Relaxed structures: Hf3V2Ge3

In Hf3V2Ge3, one Hf atom in 12 was replaced by Mo or Ta. All runs used one cell of 32 atoms, in which the atoms and the lattice relaxed.

Hf3V2Ge3 (P63/mcm), relaxed in r2SCAN:
{"group": "P6_3/mcm", "cell": {"a": 7.697, "c": 5.2}, "sites": [["Ge", "6g", 0, 0.3978, 0.75], ["Hf", "6g", 0, 0.2516, 0.25], ["V", "4d", "1/3", "2/3", 0]]}

Hf3V2Ge3 (P63/mcm), relaxed in PBEsol:
{"group": "P6_3/mcm", "cell": {"a": 7.649, "c": 5.156}, "sites": [["Ge", "6g", 0, 0.3996, 0.75], ["Hf", "6g", 0, 0.2496, 0.25], ["V", "4d", "1/3", "2/3", 0]]}

Hf3V2Ge3 (P63/mcm), relaxed in HSE06:
{"group": "P6_3/mcm", "cell": {"a": 7.699, "c": 5.193}, "sites": [["Ge", "6g", 0, 0.3973, 0.25], ["Hf", "6g", 0, 0.253, 0.75], ["V", "4d", "1/3", "2/3", 0]]}

Hf3V2Ge3 (P63/mcm), relaxed in HSE12s:
{"group": "P6_3/mcm", "cell": {"a": 7.698, "c": 5.19}, "sites": [["Ge", "6g", 0, 0.3971, 0.75], ["Hf", "6g", 0, 0.2535, 0.25], ["V", "4d", "1/3", "2/3", 0]]}

Mo substituting for Hf in Hf3V2Ge3 (P63/mcm), 1 in 12, relaxed in r2SCAN:
{"group": "Amm2", "cell": {"a": 10.35, "b": 13.125, "c": 7.759}, "sites": [["Ge", "2a", 0, 0, 0.6027], ["Ge", "2b", 0.5, 0, 0.6006], ["Ge", "4c", 0.2452, 0, 0.3968], ["Ge", "4d", 0, 0.1959, 0.2033], ["Ge", "4e", 0.5, 0.1992, 0.1962], ["Ge", "8f", 0.2495, 0.2004, 0.7996], ["Hf", "2b", 0.5, 0, 0.2549], ["Hf", "4c", 0.252, 0, 0.7418], ["Hf", "4d", 0, 0.1227, 0.879], ["Hf", "4e", 0.5, 0.1247, 0.8744], ["Hf", "8f", 0.2471, 0.1216, 0.1206], ["Mo", "2a", 0, 0, 0.2749], ["V", "8f", 0.1235, 0.1679, 0.5019], ["V", "8f", 0.3749, 0.1673, 0.4988]]}

Mo substituting for Hf in Hf3V2Ge3 (P63/mcm), 1 in 12, relaxed in PBEsol:
{"group": "Amm2", "cell": {"a": 10.267, "b": 13.044, "c": 7.709}, "sites": [["Ge", "2a", 0, 0, 0.6013], ["Ge", "2b", 0.5, 0, 0.5988], ["Ge", "4c", 0.2451, 0, 0.3982], ["Ge", "4d", 0, 0.1968, 0.2044], ["Ge", "4e", 0.5, 0.2001, 0.1969], ["Ge", "8f", 0.2495, 0.2013, 0.7988], ["Hf", "2b", 0.5, 0, 0.2527], ["Hf", "4c", 0.2522, 0, 0.7435], ["Hf", "4d", 0, 0.1214, 0.8808], ["Hf", "4e", 0.5, 0.1237, 0.8751], ["Hf", "8f", 0.2471, 0.1207, 0.1197], ["Mo", "2a", 0, 0, 0.2732], ["V", "8f", 0.1238, 0.1679, 0.5019], ["V", "8f", 0.3747, 0.1671, 0.4987]]}

Mo substituting for Hf in Hf3V2Ge3 (P63/mcm), 1 in 12, relaxed in HSE06:
{"group": "Amm2", "cell": {"a": 10.33, "b": 13.109, "c": 7.767}, "sites": [["Ge", "2a", 0, 0, 0.6036], ["Ge", "2b", 0.5, 0, 0.6018], ["Ge", "4c", 0.2446, 0, 0.3958], ["Ge", "4d", 0, 0.1952, 0.2029], ["Ge", "4e", 0.5, 0.1991, 0.1961], ["Ge", "8f", 0.2495, 0.2004, 0.7998], ["Hf", "2b", 0.5, 0, 0.2574], ["Hf", "4c", 0.252, 0, 0.7398], ["Hf", "4d", 0, 0.1237, 0.878], ["Hf", "4e", 0.5, 0.1251, 0.8745], ["Hf", "8f", 0.247, 0.1219, 0.1207], ["Mo", "2a", 0, 0, 0.2777], ["V", "8f", 0.1235, 0.1678, 0.5016], ["V", "8f", 0.3748, 0.1676, 0.4991]]}

Mo substituting for Hf in Hf3V2Ge3 (P63/mcm), 1 in 12, relaxed in HSE12s:
{"group": "Amm2", "cell": {"a": 10.33, "b": 13.062, "c": 7.79}, "sites": [["Ge", "2a", 0, 0, 0.6036], ["Ge", "2b", 0.5, 0, 0.6044], ["Ge", "4c", 0.2442, 0, 0.3946], ["Ge", "4d", 0, 0.1949, 0.2019], ["Ge", "4e", 0.5, 0.1994, 0.1965], ["Ge", "8f", 0.2498, 0.2005, 0.8002], ["Hf", "2b", 0.5, 0, 0.2631], ["Hf", "4c", 0.2518, 0, 0.7363], ["Hf", "4d", 0, 0.1241, 0.8772], ["Hf", "4e", 0.5, 0.1247, 0.8767], ["Hf", "8f", 0.247, 0.1218, 0.1202], ["Mo", "2a", 0, 0, 0.2785], ["V", "8f", 0.1235, 0.1679, 0.5008], ["V", "8f", 0.3746, 0.1679, 0.4998]]}

Ta substituting for Hf in Hf3V2Ge3 (P63/mcm), 1 in 12, relaxed in r2SCAN:
{"group": "Amm2", "cell": {"a": 10.371, "b": 13.183, "c": 7.746}, "sites": [["Ge", "2a", 0, 0, 0.605], ["Ge", "2b", 0.5, 0, 0.6016], ["Ge", "4c", 0.2477, 0, 0.3963], ["Ge", "4d", 0, 0.198, 0.2021], ["Ge", "4e", 0.5, 0.1993, 0.1972], ["Ge", "8f", 0.2495, 0.1999, 0.8001], ["Hf", "2b", 0.5, 0, 0.2545], ["Hf", "4c", 0.2514, 0, 0.7423], ["Hf", "4d", 0, 0.1235, 0.8794], ["Hf", "4e", 0.5, 0.125, 0.8748], ["Hf", "8f", 0.248, 0.1231, 0.1221], ["Ta", "2a", 0, 0, 0.2673], ["V", "8f", 0.1238, 0.1669, 0.5008], ["V", "8f", 0.3752, 0.167, 0.4988]]}

Ta substituting for Hf in Hf3V2Ge3 (P63/mcm), 1 in 12, relaxed in PBEsol:
{"group": "Amm2", "cell": {"a": 10.286, "b": 13.102, "c": 7.698}, "sites": [["Ge", "2a", 0, 0, 0.5998], ["Ge", "2b", 0.5, 0, 0.6034], ["Ge", "4c", 0.2522, 0, 0.3979], ["Ge", "4d", 0, 0.2001, 0.1979], ["Ge", "4e", 0.5, 0.199, 0.2031], ["Ge", "8f", 0.2505, 0.2008, 0.7993], ["Hf", "2a", 0, 0, 0.2525], ["Hf", "4c", 0.2484, 0, 0.7439], ["Hf", "4d", 0, 0.124, 0.8757], ["Hf", "4e", 0.5, 0.1223, 0.8809], ["Hf", "8f", 0.252, 0.1221, 0.1211], ["Ta", "2b", 0.5, 0, 0.2653], ["V", "8f", 0.1251, 0.1669, 0.4988], ["V", "8f", 0.3759, 0.1669, 0.5009]]}

Ta substituting for Hf in Hf3V2Ge3 (P63/mcm), 1 in 12, relaxed in HSE06:
{"group": "Amm2", "cell": {"a": 10.357, "b": 13.166, "c": 7.757}, "sites": [["Ge", "2a", 0, 0, 0.6064], ["Ge", "2b", 0.5, 0, 0.6024], ["Ge", "4c", 0.2477, 0, 0.3952], ["Ge", "4d", 0, 0.1975, 0.2015], ["Ge", "4e", 0.5, 0.1992, 0.1968], ["Ge", "8f", 0.2495, 0.1998, 0.8005], ["Hf", "2b", 0.5, 0, 0.2565], ["Hf", "4c", 0.2514, 0, 0.7399], ["Hf", "4d", 0, 0.1245, 0.8788], ["Hf", "4e", 0.5, 0.1255, 0.8747], ["Hf", "8f", 0.2482, 0.1236, 0.1222], ["Ta", "2a", 0, 0, 0.2709], ["V", "8f", 0.1239, 0.167, 0.5008], ["V", "8f", 0.3752, 0.1672, 0.4989]]}

Ta substituting for Hf in Hf3V2Ge3 (P63/mcm), 1 in 12, relaxed in HSE12s:
{"group": "Amm2", "cell": {"a": 10.364, "b": 13.106, "c": 7.788}, "sites": [["Ge", "2a", 0, 0, 0.6074], ["Ge", "2b", 0.5, 0, 0.6047], ["Ge", "4c", 0.2478, 0, 0.3938], ["Ge", "4d", 0, 0.1976, 0.2005], ["Ge", "4e", 0.5, 0.1995, 0.1967], ["Ge", "8f", 0.2497, 0.2001, 0.8011], ["Hf", "2b", 0.5, 0, 0.262], ["Hf", "4c", 0.2512, 0, 0.7357], ["Hf", "4d", 0, 0.1244, 0.8791], ["Hf", "4e", 0.5, 0.125, 0.8763], ["Hf", "8f", 0.2482, 0.1233, 0.1213], ["Ta", "2a", 0, 0, 0.2739], ["V", "8f", 0.1239, 0.1672, 0.5003], ["V", "8f", 0.3751, 0.1676, 0.4993]]}
